Relaxed structures: MgSn4Se5

Biaxial strain was applied to MgSn4Se5 in the (0001) plane. Positive strain is tensile. Indices refer to the conventional cell of the ordered crystal (R-3m). On the cubic axes of the simpler crystal in which Mg and Sn aren't told apart, (0001) is of the type {111}. The atoms and the rest of the lattice relaxed, so that the only stress is the imposed one.

MgSn4Se5 (R-3m), relaxed in SCAN+rVV10 (VASP):
{"group": "R-3m", "cell": {"a": 4.163, "c": 51.517}, "sites": [["Mg", "3a", 0, 0, 0], ["Se", "3b", 0, 0, 0.5], ["Se", "6c", 0, 0, 0.0979], ["Se", "6c", 0, 0, 0.3053], ["Sn", "6c", 0, 0, 0.2009], ["Sn", "6c", 0, 0, 0.3971]]}

MgSn4Se5 (R-3m), relaxed in r2SCAN+SOC (our DFT code):
{"group": "R-3m", "cell": {"a": 4.185, "c": 51.59}, "sites": [["Mg", "3a", 0, 0, 0], ["Se", "3b", 0, 0, 0.5], ["Se", "6c", 0, 0, 0.098], ["Se", "6c", 0, 0, 0.305], ["Sn", "6c", 0, 0, 0.2009], ["Sn", "6c", 0, 0, 0.3973]]}

MgSn4Se5 (R-3m), relaxed in HSE06 (our DFT code):
{"group": "R-3m", "cell": {"a": 4.185, "c": 51.469}, "sites": [["Mg", "3a", 0, 0, 0], ["Se", "3b", 0, 0, 0.5], ["Se", "6c", 0, 0, 0.098], ["Se", "6c", 0, 0, 0.305], ["Sn", "6c", 0, 0, 0.201], ["Sn", "6c", 0, 0, 0.3971]]}

MgSn4Se5 (R-3m), relaxed in LDA (CP2K):
{"group": "R-3m", "cell": {"a": 4.125, "c": 50.424}, "sites": [["Mg", "3a", 0, 0, 0], ["Se", "3b", 0, 0, 0.5], ["Se", "6c", 0, 0, 0.0982], ["Se", "6c", 0, 0, 0.3044], ["Sn", "6c", 0, 0, 0.2008], ["Sn", "6c", 0, 0, 0.3976]]}

MgSn4Se5 (R-3m), -1% biaxial strain in the (0001) plane, relaxed in r2SCAN (our DFT code):
{"group": "R-3m", "cell": {"a": 4.143, "c": 52.094}, "sites": [["Mg", "3a", 0, 0, 0], ["Se", "3b", 0, 0, 0.5], ["Se", "6c", 0, 0, 0.098], ["Se", "6c", 0, 0, 0.305], ["Sn", "6c", 0, 0, 0.2009], ["Sn", "6c", 0, 0, 0.3972]]}

MgSn4Se5 (R-3m), -1% biaxial strain in the (0001) plane, relaxed in PBEsol (our DFT code):
{"group": "R-3m", "cell": {"a": 4.108, "c": 51.482}, "sites": [["Mg", "3a", 0, 0, 0], ["Se", "3b", 0, 0, 0.5], ["Se", "6c", 0, 0, 0.098], ["Se", "6c", 0, 0, 0.3049], ["Sn", "6c", 0, 0, 0.2009], ["Sn", "6c", 0, 0, 0.3972]]}

MgSn4Se5 (R-3m), -1% biaxial strain in the (0001) plane, relaxed in HSE06 (our DFT code):
{"group": "R-3m", "cell": {"a": 4.143, "c": 51.972}, "sites": [["Mg", "3a", 0, 0, 0], ["Se", "3b", 0, 0, 0.5], ["Se", "6c", 0, 0, 0.098], ["Se", "6c", 0, 0, 0.305], ["Sn", "6c", 0, 0, 0.201], ["Sn", "6c", 0, 0, 0.3971]]}

MgSn4Se5 (R-3m), -0.5% biaxial strain in the (0001) plane, relaxed in r2SCAN (our DFT code):
{"group": "R-3m", "cell": {"a": 4.164, "c": 51.841}, "sites": [["Mg", "3a", 0, 0, 0], ["Se", "3b", 0, 0, 0.5], ["Se", "6c", 0, 0, 0.098], ["Se", "6c", 0, 0, 0.305], ["Sn", "6c", 0, 0, 0.2009], ["Sn", "6c", 0, 0, 0.3972]]}

MgSn4Se5 (R-3m), -0.5% biaxial strain in the (0001) plane, relaxed in PBEsol (our DFT code):
{"group": "R-3m", "cell": {"a": 4.129, "c": 51.198}, "sites": [["Mg", "3a", 0, 0, 0], ["Se", "3b", 0, 0, 0.5], ["Se", "6c", 0, 0, 0.098], ["Se", "6c", 0, 0, 0.3049], ["Sn", "6c", 0, 0, 0.2009], ["Sn", "6c", 0, 0, 0.3973]]}

MgSn4Se5 (R-3m), -0.5% biaxial strain in the (0001) plane, relaxed in HSE06 (our DFT code):
{"group": "R-3m", "cell": {"a": 4.164, "c": 51.721}, "sites": [["Mg", "3a", 0, 0, 0], ["Se", "3b", 0, 0, 0.5], ["Se", "6c", 0, 0, 0.098], ["Se", "6c", 0, 0, 0.305], ["Sn", "6c", 0, 0, 0.201], ["Sn", "6c", 0, 0, 0.3971]]}

MgSn4Se5 (R-3m), +0.5% biaxial strain in the (0001) plane, relaxed in r2SCAN (our DFT code):
{"group": "R-3m", "cell": {"a": 4.206, "c": 51.336}, "sites": [["Mg", "3a", 0, 0, 0], ["Se", "3b", 0, 0, 0.5], ["Se", "6c", 0, 0, 0.098], ["Se", "6c", 0, 0, 0.305], ["Sn", "6c", 0, 0, 0.2009], ["Sn", "6c", 0, 0, 0.3973]]}

MgSn4Se5 (R-3m), +0.5% biaxial strain in the (0001) plane, relaxed in PBEsol (our DFT code):
{"group": "R-3m", "cell": {"a": 4.17, "c": 50.641}, "sites": [["Mg", "3a", 0, 0, 0], ["Se", "3b", 0, 0, 0.5], ["Se", "6c", 0, 0, 0.098], ["Se", "6c", 0, 0, 0.3049], ["Sn", "6c", 0, 0, 0.2009], ["Sn", "6c", 0, 0, 0.3973]]}

MgSn4Se5 (R-3m), +0.5% biaxial strain in the (0001) plane, relaxed in HSE06 (our DFT code):
{"group": "R-3m", "cell": {"a": 4.206, "c": 51.221}, "sites": [["Mg", "3a", 0, 0, 0], ["Se", "3b", 0, 0, 0.5], ["Se", "6c", 0, 0, 0.098], ["Se", "6c", 0, 0, 0.305], ["Sn", "6c", 0, 0, 0.201], ["Sn", "6c", 0, 0, 0.3971]]}

MgSn4Se5 (R-3m), +1% biaxial strain in the (0001) plane, relaxed in r2SCAN (our DFT code):
{"group": "R-3m", "cell": {"a": 4.227, "c": 51.085}, "sites": [["Mg", "3a", 0, 0, 0], ["Se", "3b", 0, 0, 0.5], ["Se", "6c", 0, 0, 0.098], ["Se", "6c", 0, 0, 0.305], ["Sn", "6c", 0, 0, 0.2009], ["Sn", "6c", 0, 0, 0.3973]]}

MgSn4Se5 (R-3m), +1% biaxial strain in the (0001) plane, relaxed in PBEsol (our DFT code):
{"group": "R-3m", "cell": {"a": 4.191, "c": 50.367}, "sites": [["Mg", "3a", 0, 0, 0], ["Se", "3b", 0, 0, 0.5], ["Se", "6c", 0, 0, 0.098], ["Se", "6c", 0, 0, 0.3049], ["Sn", "6c", 0, 0, 0.2009], ["Sn", "6c", 0, 0, 0.3973]]}

MgSn4Se5 (R-3m), +1% biaxial strain in the (0001) plane, relaxed in SCAN+rVV10 (VASP):
{"group": "R-3m", "cell": {"a": 4.206, "c": 50.9}, "sites": [["Mg", "3a", 0, 0, 0], ["Se", "3b", 0, 0, 0.5], ["Se", "6c", 0, 0, 0.0982], ["Se", "6c", 0, 0, 0.3051], ["Sn", "6c", 0, 0, 0.2007], ["Sn", "6c", 0, 0, 0.3975]]}

MgSn4Se5 (R-3m), +1% biaxial strain in the (0001) plane, relaxed in r2SCAN+SOC (our DFT code):
{"group": "R-3m", "cell": {"a": 4.226, "c": 51.085}, "sites": [["Mg", "3a", 0, 0, 0], ["Se", "3b", 0, 0, 0.5], ["Se", "6c", 0, 0, 0.0981], ["Se", "6c", 0, 0, 0.305], ["Sn", "6c", 0, 0, 0.2009], ["Sn", "6c", 0, 0, 0.3973]]}

MgSn4Se5 (R-3m), +1% biaxial strain in the (0001) plane, relaxed in HSE06 (our DFT code):
{"group": "R-3m", "cell": {"a": 4.227, "c": 50.973}, "sites": [["Mg", "3a", 0, 0, 0], ["Se", "3b", 0, 0, 0.5], ["Se", "6c", 0, 0, 0.098], ["Se", "6c", 0, 0, 0.305], ["Sn", "6c", 0, 0, 0.201], ["Sn", "6c", 0, 0, 0.3971]]}

MgSn4Se5 (R-3m), +1% biaxial strain in the (0001) plane, relaxed in LDA (CP2K):
{"group": "R-3m", "cell": {"a": 4.166, "c": 49.916}, "sites": [["Mg", "3a", 0, 0, 0], ["Se", "3b", 0, 0, 0.5], ["Se", "6c", 0, 0, 0.0982], ["Se", "6c", 0, 0, 0.3044], ["Sn", "6c", 0, 0, 0.2008], ["Sn", "6c", 0, 0, 0.3977]]}

MgSn4Se5 (R-3m), +1% biaxial strain in the (0001) plane, other dimensions held, relaxed in r2SCAN (our DFT code):
{"group": "R-3m", "cell": {"a": 4.227, "c": 51.587}, "sites": [["Mg", "3a", 0, 0, 0], ["Se", "3b", 0, 0, 0.5], ["Se", "6c", 0, 0, 0.0981], ["Se", "6c", 0, 0, 0.3049], ["Sn", "6c", 0, 0, 0.2009], ["Sn", "6c", 0, 0, 0.3973]]}

MgSn4Se5 (R-3m), +1% biaxial strain in the (0001) plane, other dimensions held, relaxed in PBEsol (our DFT code):
{"group": "R-3m", "cell": {"a": 4.191, "c": 50.917}, "sites": [["Mg", "3a", 0, 0, 0], ["Se", "3b", 0, 0, 0.5], ["Se", "6c", 0, 0, 0.0981], ["Se", "6c", 0, 0, 0.3048], ["Sn", "6c", 0, 0, 0.2009], ["Sn", "6c", 0, 0, 0.3974]]}

MgSn4Se5 (R-3m), +1% biaxial strain in the (0001) plane, other dimensions held, relaxed in HSE06 (our DFT code):
{"group": "R-3m", "cell": {"a": 4.227, "c": 51.471}, "sites": [["Mg", "3a", 0, 0, 0], ["Se", "3b", 0, 0, 0.5], ["Se", "6c", 0, 0, 0.098], ["Se", "6c", 0, 0, 0.305], ["Sn", "6c", 0, 0, 0.201], ["Sn", "6c", 0, 0, 0.3972]]}
